Relaxed structures: SnSiC2

One point defect at a time was put into SnSiC2: Si vacancy; C-on-Si antisite; Sn-on-Si antisite. The perfect cell has 32 atoms. Its lattice was held, and the atoms relaxed.

A neutral Si vacancy in SnSiC2 (P-4m2), 32-atom cell, spin-polarized, relaxed in PBE (VASP):
{"group": "I-42m", "cell": {"a": 9.409, "c": 9.524}, "sites": [["C", "8i", 0.1205, 0.1205, 0.3926], ["C", "8i", 0.1498, 0.1498, 0.879], ["C", "16j", 0.1227, 0.3736, 0.6039], ["Si", "2b", 0, 0, 0.5], ["Si", "4c", 0, 0.5, 0], ["Si", "8i", 0.2427, 0.2427, 0.5003], ["Sn", "16j", 0.0024, 0.2503, 0.2466]]}

A neutral C-on-Si antisite in SnSiC2 (P-4m2), 32-atom cell, relaxed in PBE (VASP):
{"group": "I-42m", "cell": {"a": 9.409, "c": 9.524}, "sites": [["C", "2a", 0, 0, 0], ["C", "8i", 0.1091, 0.1091, 0.907], ["C", "8i", 0.1283, 0.1283, 0.3961], ["C", "16j", 0.1249, 0.3744, 0.6069], ["Si", "2b", 0, 0, 0.5], ["Si", "4c", 0, 0.5, 0], ["Si", "8i", 0.2452, 0.2452, 0.0034], ["Sn", "16j", 0, 0.246, 0.7528]]}

A neutral Sn-on-Si antisite in SnSiC2 (P-4m2), 32-atom cell, relaxed in PBE (VASP):
{"group": "I-42m", "cell": {"a": 9.409, "c": 9.524}, "sites": [["C", "8i", 0.1224, 0.1224, 0.3946], ["C", "8i", 0.1394, 0.1394, 0.8822], ["C", "16j", 0.1242, 0.3748, 0.1029], ["Si", "2b", 0, 0, 0.5], ["Si", "4c", 0, 0.5, 0], ["Si", "8i", 0.246, 0.246, 0.4982], ["Sn", "2a", 0, 0, 0], ["Sn", "16j", 0.0004, 0.2534, 0.2529]]}
